Relaxed structures: Ga2SSe2

In Ga2SSe2, every Ga atom was replaced by Al, In or Sb. Each began in the structure of Ga2SSe2, and the atoms and the lattice relaxed within its symmetry.

Ga2SSe2 (Cc), relaxed in r2SCAN (VASP):
{"group": "Cc", "cell": {"a": 11.606, "b": 6.628, "c": 7.371, "beta": 120.88}, "sites": [["Ga", "4a", 0.1569, 0.3968, 0.4932], ["Ga", "4a", 0.4995, 0.4381, 0.5004], ["S", "4a", 0.1965, 0.0883, 0.6263], ["Se", "4a", 0.0206, 0.4169, 0.1077], ["Se", "4a", 0.3588, 0.3989, 0.1148]]}

Ga2SSe2 (Cc), relaxed in optB88-vdW (SIESTA):
{"group": "Cc", "cell": {"a": 11.653, "b": 6.688, "c": 7.472, "beta": 120.81}, "sites": [["Ga", "4a", 0.0003, 0.0621, 0.9996], ["Ga", "4a", 0.1569, 0.3964, 0.4942], ["S", "4a", 0.2029, 0.0847, 0.6302], ["Se", "4a", 0.0144, 0.4202, 0.1069], ["Se", "4a", 0.3578, 0.3881, 0.1115]]}

Al2SSe2 (Cc), relaxed in optB88-vdW (SIESTA):
{"group": "Cc", "cell": {"a": 11.637, "b": 6.673, "c": 7.42, "beta": 121.18}, "sites": [["Al", "4a", 0.0008, 0.0647, 0.0027], ["Al", "4a", 0.1559, 0.3951, 0.4953], ["S", "4a", 0.1981, 0.0848, 0.622], ["Se", "4a", 0.0189, 0.4199, 0.108], ["Se", "4a", 0.3586, 0.3995, 0.1145]]}

In2SSe2 (Cc), relaxed in optB88-vdW (SIESTA):
{"group": "Cc", "cell": {"a": 12.224, "b": 7.11, "c": 7.926, "beta": 121.42}, "sites": [["In", "4a", 0.002, 0.0683, 0.0028], ["In", "4a", 0.1564, 0.3996, 0.4991], ["S", "4a", 0.2128, 0.0778, 0.6286], ["Se", "4a", 0.004, 0.4282, 0.1052], ["Se", "4a", 0.3571, 0.3744, 0.1067]]}

Al2SSe2 (Cc), held on the lattice of Ga2SSe2, relaxed in PBEsol (VASP):
{"group": "Cc", "cell": {"a": 11.448, "b": 6.555, "c": 7.315, "beta": 120.9}, "sites": [["Al", "4a", 0.0005, 0.0644, 0.0038], ["Al", "4a", 0.1564, 0.3963, 0.4955], ["S", "4a", 0.1979, 0.0838, 0.6185], ["Se", "4a", 0.0186, 0.4211, 0.1089], ["Se", "4a", 0.3589, 0.3966, 0.1158]]}

Al2SSe2 (Cc), held on the lattice of Ga2SSe2, relaxed in optB88-vdW (SIESTA):
{"group": "Cc", "cell": {"a": 11.656, "b": 6.687, "c": 7.472, "beta": 120.82}, "sites": [["Al", "4a", 0.0003, 0.0643, 0.002], ["Al", "4a", 0.1558, 0.3954, 0.4944], ["S", "4a", 0.1969, 0.0855, 0.6202], ["Se", "4a", 0.0202, 0.4191, 0.1095], ["Se", "4a", 0.3591, 0.4007, 0.1163]]}
